Relaxed structures: NaAlSi

Hydrostatic pressure was applied to NaAlSi. The atoms and the lattice relaxed at each pressure.

NaAlSi (P4/nmm), relaxed in PBEsol (VASP):
{"group": "P4/nmm", "origin": 2, "cell": {"a": 4.104, "c": 7.294}, "sites": [["Al", "2a", 0.25, 0.75, 0], ["Na", "2c", 0.25, 0.25, 0.3633], ["Si", "2c", 0.25, 0.25, 0.7901]]}

NaAlSi (P4/nmm), relaxed in r2SCAN+rVV10 (VASP):
{"group": "P4/nmm", "origin": 2, "cell": {"a": 4.092, "c": 7.27}, "sites": [["Al", "2a", 0.25, 0.75, 0], ["Na", "2c", 0.25, 0.25, 0.3617], ["Si", "2c", 0.25, 0.25, 0.7901]]}

NaAlSi (P4/nmm), at 2 GPa, relaxed in PBEsol (VASP):
{"group": "P4/nmm", "origin": 2, "cell": {"a": 4.056, "c": 7.154}, "sites": [["Al", "2a", 0.25, 0.75, 0], ["Na", "2c", 0.25, 0.25, 0.3641], ["Si", "2c", 0.25, 0.25, 0.786]]}

NaAlSi (P4/nmm), at 2 GPa, relaxed in LDA (GPAW):
{"group": "P4/nmm", "origin": 2, "cell": {"a": 4.019, "c": 7.072}, "sites": [["Al", "2a", 0.25, 0.75, 0], ["Na", "2c", 0.25, 0.25, 0.3645], ["Si", "2c", 0.25, 0.25, 0.7842]]}

NaAlSi (P4/nmm), at 2 GPa, relaxed in r2SCAN+rVV10 (VASP):
{"group": "P4/nmm", "origin": 2, "cell": {"a": 4.053, "c": 7.13}, "sites": [["Al", "2a", 0.25, 0.75, 0], ["Na", "2c", 0.25, 0.25, 0.3605], ["Si", "2c", 0.25, 0.25, 0.7863]]}

NaAlSi (P4/nmm), at 4 GPa, relaxed in PBEsol (VASP):
{"group": "P4/nmm", "origin": 2, "cell": {"a": 4.014, "c": 7.047}, "sites": [["Al", "2a", 0.25, 0.75, 0], ["Na", "2c", 0.25, 0.25, 0.3642], ["Si", "2c", 0.25, 0.25, 0.7827]]}

NaAlSi (P4/nmm), at 4 GPa, relaxed in LDA (GPAW):
{"group": "P4/nmm", "origin": 2, "cell": {"a": 3.978, "c": 6.974}, "sites": [["Al", "2a", 0.25, 0.75, 0], ["Na", "2c", 0.25, 0.25, 0.3644], ["Si", "2c", 0.25, 0.25, 0.7811]]}

NaAlSi (P4/nmm), at 4 GPa, relaxed in r2SCAN+rVV10 (VASP):
{"group": "P4/nmm", "origin": 2, "cell": {"a": 4.018, "c": 7.016}, "sites": [["Al", "2a", 0.25, 0.75, 0], ["Na", "2c", 0.25, 0.25, 0.3622], ["Si", "2c", 0.25, 0.25, 0.7833]]}

NaAlSi (P4/nmm), at 6 GPa, relaxed in PBEsol (VASP):
{"group": "P4/nmm", "origin": 2, "cell": {"a": 3.977, "c": 6.957}, "sites": [["Al", "2a", 0.25, 0.75, 0], ["Na", "2c", 0.25, 0.25, 0.3641], ["Si", "2c", 0.25, 0.25, 0.78]]}

NaAlSi (P4/nmm), at 6 GPa, relaxed in LDA (GPAW):
{"group": "P4/nmm", "origin": 2, "cell": {"a": 3.942, "c": 6.893}, "sites": [["Al", "2a", 0.25, 0.75, 0], ["Na", "2c", 0.25, 0.25, 0.3642], ["Si", "2c", 0.25, 0.25, 0.7784]]}

NaAlSi (P4/nmm), at 6 GPa, relaxed in r2SCAN+rVV10 (VASP):
{"group": "P4/nmm", "origin": 2, "cell": {"a": 3.983, "c": 6.935}, "sites": [["Al", "2a", 0.25, 0.75, 0], ["Na", "2c", 0.25, 0.25, 0.3634], ["Si", "2c", 0.25, 0.25, 0.781]]}
